Ba2SrHgO4 (P2/m)

This crystal was built from BaZnO2 (R-3m) by making a 1 + 1 superlattice of Zn and Hg (10-10) planes (on the ordered crystal's own axes), then replacing Zn by Sr.

Structure relaxed by PBEsol in the program VASP. Also run on that structure: the hybrid HSE06 (Quantum ESPRESSO).

Computing times, on virtual CPUs of a shared AMD EPYC server
Method | k-points | One run
PBEsol (VASP) | 6×4×4 | not given
SCAN+rVV10 (VASP) | 6×4×4 | not given
r2SCAN (GPAW) | 6×4×4 | 2.7 min on 8 CPUs
HSE06 (Quantum ESPRESSO) | 3×2×2 | not given
M06 (VASP) | 3×2×2 | not given
One run is the wall time to compute the 8-atom cell from scratch, at fixed geometry with those k-points, plus any analysis of its bands, orbitals and charges, which differs between methods.

An atom moved by 0.9 Å as the cell relaxed, so its bonds may not be those that it was built with. The cell's proportions changed by 81% as it relaxed. A machine-learned potential finds that this structure, once disturbed, distorts and gains at least 12 meV per atom. The HSE06 k-mesh misses a band edge, which was reached by a step of 0.40 eV along the PBEsol bands. Spin-orbit coupling is left out of the properties listed below, though the crystal holds Hg.

The crystal is monoclinic (P2/m). Its primitive cell in JSON:
{"lattice_angstrom": [[3.9601, 0.0, 0.0], [0.0, 6.2324, -0.4231], [0.0, 1.7852, 5.9666]], "species": ["O", "O", "O", "O", "Hg", "Sr", "Ba", "Ba"], "fractional": [[0.0, 0.7085, 0.7296], [0.5, 0.7816, 0.2064], [0.0, 0.2915, 0.2704], [0.5, 0.2184, 0.7936], [0.0, 0.5, 0.5], [0.5, 0.5, 0.0], [0.0, 0.0, 0.0], [0.5, 0.0, 0.5]]}

At 0 K, PBEsol finds it unstable, with imaginary vibration at the zone centre (down to 72i cm⁻¹).

Method | Band gap (eV) | Formation energy (eV/atom) | Volume per atom (Å³) | Bulk modulus (GPa)
PBEsol | 1.25 | −2.097 | 18.78 | 61
HSE06 | 2.50 | n/a | n/a | n/a

In PBEsol the gap is nearly direct; the valence edge is mainly O p. M06 typically makes a semiconductor's gap 0.5 eV too wide. The hybrid M06 in the program VASP disagrees on the band gap, giving 3.40 eV. The machine-learned potential PET-OMat-S disagrees on the volume per atom, giving 20.40 Å³.